Computed properties of Bi3AsAl4O12 (R3m)

This crystal was built from BiRuO3 (R3m; itself made from BiFeO3 by substitution) by replacing Ru by Al, then replacing 25% of the Bi by As in an ordered pattern.

Method
VASP relaxed the cell in PBE, with PBE PAW potentials (O, Al, As, Bi_d), a 520 eV cutoff, Gaussian smearing of 0.02 eV. That geometry also served for the hybrid PBE0@PBE (GPAW). A copy was also relaxed with the machine-learned potential MACE-MPA-0.

Computing times, on virtual CPUs of a shared server
Method | k-points | One run
PBE (VASP) | 4×4×4 | not given
PBE0@PBE (GPAW) | 2×2×2 | 1.8 min on 4 CPUs
MACE-MPA-0 | n/a | under 1 s on 1 CPU
One run is the wall time to compute the 20-atom cell from scratch, at fixed geometry with those k-points, plus any analysis of its bands, orbitals and charges, which differs between methods.

Spin-orbit coupling is left out of the properties listed below, though the crystal holds Bi.

Properties
Band gap (eV): PBE gives 2.68, PBE0@PBE gives 4.89
Formation energy (eV/atom): PBE gives −2.055, MACE-MPA-0 gives −2.201
Volume per atom (Å³): PBE gives 11.61, MACE-MPA-0 gives 11.80
Bulk modulus (GPa): MACE-MPA-0 gives 111

In PBE the gap is direct in this ordered cell; the valence edge is mainly O p; the conduction edge is mainly Bi p.

Stability
At 0 K, MACE-MPA-0 finds it unstable, with imaginary vibration at the zone centre (down to 29i cm⁻¹). Its PBE energy of mixing from BiAlO3 and AsAlO3 in the R3m structure is +9 meV/atom.

Structure
data_Bi3AsAl4O12
_symmetry_space_group_name_H-M 'R3m'
_symmetry_Int_Tables_number 160
_cell_length_a 10.838
_cell_length_b 10.838
_cell_length_c 6.849
_cell_angle_alpha 90
_cell_angle_beta 90
_cell_angle_gamma 120
loop_
_atom_site_label
_atom_site_fract_x
_atom_site_fract_y
_atom_site_fract_z
O1 0.5897 0.1794 0.0781
O2 0.0863 0.1725 0.0864
O3 0.0809 0.41 0.087
Al1 0 0 0.9636
Al2 0.1667 0.3333 0.2782
As1 0 0 0.5704
Bi1 0.3216 0.1608 0.1749